Ge2MgS2Te (P-3m1)

This crystal was modelled from Pb2SnS2Te (P-3m1; itself made from PbS by substitution) by replacing Pb by Ge, then replacing Sn by Mg.

The geometry is from r2SCAN (VASP, 500 eV cutoff) under symmetry constraints. Single-point runs followed with the hybrid HSE06 (VASP). Values from PBEsol (VASP) follow a separate relaxation.

Computing times, on virtual CPUs of a shared AMD EPYC server
Method | k-points | One run
r2SCAN (VASP) | 11×11×4 | not given
r2SCAN (GPAW) | 11×11×4 | 4.1 min on 4 CPUs
PBEsol (VASP) | 11×11×4 | not given
TASK (VASP) | 11×11×4 | not given
HSE06 (VASP) | 10×10×4 | not given
One run is the wall time to compute the 6-atom cell from scratch, at fixed geometry with those k-points, plus any analysis of its bands, orbitals and charges, which differs between methods. HSE06 (VASP) takes its exact exchange from every second k-point along each axis.

A machine-learned potential finds that this structure, once disturbed, distorts and gains at least 21 meV per atom. Spin-orbit coupling is left out of the properties listed below, though the crystal holds Te. The formation energy's elemental references include the S8 molecule.

Band gap (eV): r2SCAN gives 0.66, HSE06 gives 0.94, PBEsol gives 0.58
Formation energy (eV/atom): r2SCAN gives −0.513, PBEsol gives −0.533
Volume per atom (Å³): r2SCAN gives 21.45, PBEsol gives 20.91
Harmonic-mean electron mass (m_e): r2SCAN gives 0.233, PBEsol gives 0.219
Harmonic-mean hole mass (m_e): r2SCAN gives 0.36, PBEsol gives 0.66

In r2SCAN the gap is indirect; the valence edge is mainly S p and Ge s.

At 0 K, the machine-learned potential MACE-MPA-0 finds it unstable, with imaginary vibration at the zone centre (down to 51i cm⁻¹).

The crystal is trigonal (P-3m1). Its primitive cell in extended XYZ format, in Å:
6
Lattice="3.9337 0 0 -1.9668 3.4067 0 0 0 9.6029" pbc="T T T"
S 1.967 1.136 1.414
S 0 2.271 8.188
Mg 0 0 0
Te 0 0 4.801
Ge 1.967 1.136 6.627
Ge 0 2.271 2.976

Mg has 6 S at 2.68 Å; Ge has 3 S at 2.76 and 3 Te at 2.91 Å.